Relaxed structures: MgHgSe2

A uniaxial stress strained MgHgSe2 along [001]. Positive strain is tensile. The atoms and the rest of the lattice relaxed, so that the only stress is the imposed one.

MgHgSe2 (I-42d), relaxed in LDA (SIESTA):
{"group": "I-42d", "cell": {"a": 5.934, "c": 12.236}, "sites": [["Hg", "4b", 0, 0, 0.5], ["Mg", "4a", 0, 0, 0], ["Se", "8d", 0.2373, 0.75, 0.125]]}

MgHgSe2 (I-42d), -2% uniaxial strain along [001], relaxed in HSE06 (our DFT code):
{"group": "I-42d", "cell": {"a": 6.095, "c": 11.948}, "sites": [["Hg", "4b", 0, 0, 0.5], ["Mg", "4a", 0, 0, 0], ["Se", "8d", 0.2364, 0.75, 0.125]]}

MgHgSe2 (I-42d), -2% uniaxial strain along [001], relaxed in PBEsol (our DFT code):
{"group": "I-42d", "cell": {"a": 6.057, "c": 11.92}, "sites": [["Hg", "4b", 0, 0, 0.5], ["Mg", "4a", 0, 0, 0], ["Se", "8d", 0.238, 0.75, 0.125]]}

MgHgSe2 (I-42d), -2% uniaxial strain along [001], relaxed in r2SCAN (our DFT code):
{"group": "I-42d", "cell": {"a": 6.093, "c": 11.951}, "sites": [["Hg", "4b", 0, 0, 0.5], ["Mg", "4a", 0, 0, 0], ["Se", "8d", 0.2348, 0.75, 0.125]]}

MgHgSe2 (I-42d), -2% uniaxial strain along [001], relaxed in TM (VASP):
{"group": "I-42d", "cell": {"a": 6.068, "c": 11.907}, "sites": [["Hg", "4b", 0, 0, 0.5], ["Mg", "4a", 0, 0, 0], ["Se", "8d", 0.2336, 0.75, 0.125]]}

MgHgSe2 (I-42d), -2% uniaxial strain along [001], relaxed in LDA (SIESTA):
{"group": "I-42d", "cell": {"a": 5.99, "c": 11.988}, "sites": [["Hg", "4b", 0, 0, 0.5], ["Mg", "4a", 0, 0, 0], ["Se", "8d", 0.2374, 0.75, 0.125]]}

MgHgSe2 (I-42d), -1% uniaxial strain along [001], relaxed in HSE06 (our DFT code):
{"group": "I-42d", "cell": {"a": 6.07, "c": 12.07}, "sites": [["Hg", "4b", 0, 0, 0.5], ["Mg", "4a", 0, 0, 0], ["Se", "8d", 0.2363, 0.75, 0.125]]}

MgHgSe2 (I-42d), -1% uniaxial strain along [001], relaxed in PBEsol (our DFT code):
{"group": "I-42d", "cell": {"a": 6.031, "c": 12.042}, "sites": [["Hg", "4b", 0, 0, 0.5], ["Mg", "4a", 0, 0, 0], ["Se", "8d", 0.2379, 0.75, 0.125]]}

MgHgSe2 (I-42d), -1% uniaxial strain along [001], relaxed in r2SCAN (our DFT code):
{"group": "I-42d", "cell": {"a": 6.067, "c": 12.073}, "sites": [["Hg", "4b", 0, 0, 0.5], ["Mg", "4a", 0, 0, 0], ["Se", "8d", 0.2347, 0.75, 0.125]]}

MgHgSe2 (I-42d), -1% uniaxial strain along [001], relaxed in TM (VASP):
{"group": "I-42d", "cell": {"a": 6.041, "c": 12.028}, "sites": [["Hg", "4b", 0, 0, 0.5], ["Mg", "4a", 0, 0, 0], ["Se", "8d", 0.2335, 0.75, 0.125]]}

MgHgSe2 (I-42d), -1% uniaxial strain along [001], relaxed in LDA (SIESTA):
{"group": "I-42d", "cell": {"a": 5.962, "c": 12.11}, "sites": [["Hg", "4b", 0, 0, 0.5], ["Mg", "4a", 0, 0, 0], ["Se", "8d", 0.2373, 0.75, 0.125]]}

MgHgSe2 (I-42d), +1% uniaxial strain along [001], relaxed in HSE06 (our DFT code):
{"group": "I-42d", "cell": {"a": 6.02, "c": 12.314}, "sites": [["Hg", "4b", 0, 0, 0.5], ["Mg", "4a", 0, 0, 0], ["Se", "8d", 0.2362, 0.75, 0.125]]}

MgHgSe2 (I-42d), +1% uniaxial strain along [001], relaxed in PBEsol (our DFT code):
{"group": "I-42d", "cell": {"a": 5.98, "c": 12.285}, "sites": [["Hg", "4b", 0, 0, 0.5], ["Mg", "4a", 0, 0, 0], ["Se", "8d", 0.2377, 0.75, 0.125]]}

MgHgSe2 (I-42d), +1% uniaxial strain along [001], relaxed in r2SCAN (our DFT code):
{"group": "I-42d", "cell": {"a": 6.016, "c": 12.317}, "sites": [["Hg", "4b", 0, 0, 0.5], ["Mg", "4a", 0, 0, 0], ["Se", "8d", 0.2345, 0.75, 0.125]]}

MgHgSe2 (I-42d), +1% uniaxial strain along [001], relaxed in TM (VASP):
{"group": "I-42d", "cell": {"a": 5.988, "c": 12.271}, "sites": [["Hg", "4b", 0, 0, 0.5], ["Mg", "4a", 0, 0, 0], ["Se", "8d", 0.2333, 0.75, 0.125]]}

MgHgSe2 (I-42d), +1% uniaxial strain along [001], relaxed in LDA (SIESTA):
{"group": "I-42d", "cell": {"a": 5.908, "c": 12.355}, "sites": [["Hg", "4b", 0, 0, 0.5], ["Mg", "4a", 0, 0, 0], ["Se", "8d", 0.2372, 0.75, 0.125]]}

MgHgSe2 (I-42d), +2% uniaxial strain along [001], relaxed in HSE06 (our DFT code):
{"group": "I-42d", "cell": {"a": 5.995, "c": 12.436}, "sites": [["Hg", "4b", 0, 0, 0.5], ["Mg", "4a", 0, 0, 0], ["Se", "8d", 0.2361, 0.75, 0.125]]}

MgHgSe2 (I-42d), +2% uniaxial strain along [001], relaxed in PBEsol (our DFT code):
{"group": "I-42d", "cell": {"a": 5.954, "c": 12.407}, "sites": [["Hg", "4b", 0, 0, 0.5], ["Mg", "4a", 0, 0, 0], ["Se", "8d", 0.2376, 0.75, 0.125]]}

MgHgSe2 (I-42d), +2% uniaxial strain along [001], relaxed in r2SCAN (our DFT code):
{"group": "I-42d", "cell": {"a": 5.991, "c": 12.438}, "sites": [["Hg", "4b", 0, 0, 0.5], ["Mg", "4a", 0, 0, 0], ["Se", "8d", 0.2345, 0.75, 0.125]]}

MgHgSe2 (I-42d), +2% uniaxial strain along [001], relaxed in TM (VASP):
{"group": "I-42d", "cell": {"a": 5.961, "c": 12.393}, "sites": [["Hg", "4b", 0, 0, 0.5], ["Mg", "4a", 0, 0, 0], ["Se", "8d", 0.2333, 0.75, 0.125]]}

MgHgSe2 (I-42d), +2% uniaxial strain along [001], relaxed in LDA (SIESTA):
{"group": "I-42d", "cell": {"a": 5.881, "c": 12.477}, "sites": [["Hg", "4b", 0, 0, 0.5], ["Mg", "4a", 0, 0, 0], ["Se", "8d", 0.2372, 0.75, 0.125]]}

MgHgSe2 (I-42d), +2% uniaxial strain along [001], other dimensions held, relaxed in HSE06 (our DFT code):
{"group": "I-42d", "cell": {"a": 6.044, "c": 12.436}, "sites": [["Hg", "4b", 0, 0, 0.5], ["Mg", "4a", 0, 0, 0], ["Se", "8d", 0.2366, 0.75, 0.125]]}

MgHgSe2 (I-42d), +2% uniaxial strain along [001], other dimensions held, relaxed in PBEsol (our DFT code):
{"group": "I-42d", "cell": {"a": 6.005, "c": 12.407}, "sites": [["Hg", "4b", 0, 0, 0.5], ["Mg", "4a", 0, 0, 0], ["Se", "8d", 0.2382, 0.75, 0.125]]}

MgHgSe2 (I-42d), +2% uniaxial strain along [001], other dimensions held, relaxed in r2SCAN (our DFT code):
{"group": "I-42d", "cell": {"a": 6.042, "c": 12.438}, "sites": [["Hg", "4b", 0, 0, 0.5], ["Mg", "4a", 0, 0, 0], ["Se", "8d", 0.2349, 0.75, 0.125]]}

MgHgSe2 (I-42d), +2% uniaxial strain along [001], other dimensions held, relaxed in TM (VASP):
{"group": "I-42d", "cell": {"a": 6.014, "c": 12.393}, "sites": [["Hg", "4b", 0, 0, 0.5], ["Mg", "4a", 0, 0, 0], ["Se", "8d", 0.2337, 0.75, 0.125]]}

MgHgSe2 (I-42d), +2% uniaxial strain along [001], other dimensions held, relaxed in LDA (SIESTA):
{"group": "I-42d", "cell": {"a": 5.935, "c": 12.477}, "sites": [["Hg", "4b", 0, 0, 0.5], ["Mg", "4a", 0, 0, 0], ["Se", "8d", 0.238, 0.75, 0.125]]}
